Relaxed structures: Co2PdGeSi2

Hydrostatic pressure was applied to Co2PdGeSi2. The atoms and the lattice relaxed at each pressure.

Co2PdGeSi2 (P4/mmm), spin-polarized, unstable to distortion according to a learned potential, relaxed in r2SCAN (VASP):
{"group": "P4/mmm", "cell": {"a": 2.766, "c": 9.586}, "sites": [["Co", "2g", 0, 0, 0.3268], ["Ge", "1d", 0.5, 0.5, 0.5], ["Pd", "1a", 0, 0, 0], ["Si", "2h", 0.5, 0.5, 0.1889]]}

Co2PdGeSi2 (P4/mmm), spin-polarized, unstable to distortion according to a learned potential, relaxed in PBEsol (GPAW):
{"group": "P4/mmm", "cell": {"a": 2.779, "c": 9.46}, "sites": [["Co", "2g", 0, 0, 0.3255], ["Ge", "1d", 0.5, 0.5, 0.5], ["Pd", "1a", 0, 0, 0], ["Si", "2h", 0.5, 0.5, 0.1872]]}

Co2PdGeSi2 (P4/mmm), spin-polarized, unstable to distortion according to a learned potential, relaxed in optB86b-vdW (VASP):
{"group": "P4/mmm", "cell": {"a": 2.798, "c": 9.56}, "sites": [["Co", "2g", 0, 0, 0.3216], ["Ge", "1d", 0.5, 0.5, 0.5], ["Pd", "1a", 0, 0, 0], ["Si", "2h", 0.5, 0.5, 0.1865]]}

Co2PdGeSi2 (P4/mmm), spin-polarized, unstable to distortion according to a learned potential, relaxed in MS-PBEl (VASP):
{"group": "P4/mmm", "cell": {"a": 2.791, "c": 9.391}, "sites": [["Co", "2g", 0, 0, 0.3276], ["Ge", "1d", 0.5, 0.5, 0.5], ["Pd", "1a", 0, 0, 0], ["Si", "2h", 0.5, 0.5, 0.1869]]}

Co2PdGeSi2 (P4/mmm), at 3 GPa, spin-polarized, relaxed in r2SCAN (VASP):
{"group": "P4/mmm", "cell": {"a": 2.748, "c": 9.554}, "sites": [["Co", "2g", 0, 0, 0.3276], ["Ge", "1d", 0.5, 0.5, 0.5], ["Pd", "1a", 0, 0, 0], ["Si", "2h", 0.5, 0.5, 0.1888]]}

Co2PdGeSi2 (P4/mmm), at 3 GPa, spin-polarized, relaxed in PBEsol (GPAW):
{"group": "P4/mmm", "cell": {"a": 2.765, "c": 9.407}, "sites": [["Co", "2g", 0, 0, 0.3264], ["Ge", "1d", 0.5, 0.5, 0.5], ["Pd", "1a", 0, 0, 0], ["Si", "2h", 0.5, 0.5, 0.1873]]}

Co2PdGeSi2 (P4/mmm), at 6 GPa, spin-polarized, relaxed in r2SCAN (VASP):
{"group": "P4/mmm", "cell": {"a": 2.731, "c": 9.525}, "sites": [["Co", "2g", 0, 0, 0.3283], ["Ge", "1d", 0.5, 0.5, 0.5], ["Pd", "1a", 0, 0, 0], ["Si", "2h", 0.5, 0.5, 0.1888]]}

Co2PdGeSi2 (P4/mmm), at 6 GPa, spin-polarized, relaxed in PBEsol (GPAW):
{"group": "P4/mmm", "cell": {"a": 2.752, "c": 9.358}, "sites": [["Co", "2g", 0, 0, 0.3271], ["Ge", "1d", 0.5, 0.5, 0.5], ["Pd", "1a", 0, 0, 0], ["Si", "2h", 0.5, 0.5, 0.1874]]}

Co2PdGeSi2 (P4/mmm), at 12 GPa, spin-polarized, relaxed in r2SCAN (VASP):
{"group": "P4/mmm", "cell": {"a": 2.703, "c": 9.475}, "sites": [["Co", "2g", 0, 0, 0.3294], ["Ge", "1d", 0.5, 0.5, 0.5], ["Pd", "1a", 0, 0, 0], ["Si", "2h", 0.5, 0.5, 0.1888]]}

Co2PdGeSi2 (P4/mmm), at 12 GPa, spin-polarized, relaxed in PBEsol (GPAW):
{"group": "P4/mmm", "cell": {"a": 2.73, "c": 9.263}, "sites": [["Co", "2g", 0, 0, 0.3283], ["Ge", "1d", 0.5, 0.5, 0.5], ["Pd", "1a", 0, 0, 0], ["Si", "2h", 0.5, 0.5, 0.1875]]}

Co2PdGeSi2 (P4/mmm), at 12 GPa, spin-polarized, relaxed in optB86b-vdW (VASP):
{"group": "P4/mmm", "cell": {"a": 2.743, "c": 9.35}, "sites": [["Co", "2g", 0, 0, 0.3254], ["Ge", "1d", 0.5, 0.5, 0.5], ["Pd", "1a", 0, 0, 0], ["Si", "2h", 0.5, 0.5, 0.187]]}

Co2PdGeSi2 (P4/mmm), at 12 GPa, spin-polarized, relaxed in MS-PBEl (VASP):
{"group": "P4/mmm", "cell": {"a": 2.718, "c": 9.348}, "sites": [["Co", "2g", 0, 0, 0.3294], ["Ge", "1d", 0.5, 0.5, 0.5], ["Pd", "1a", 0, 0, 0], ["Si", "2h", 0.5, 0.5, 0.1872]]}
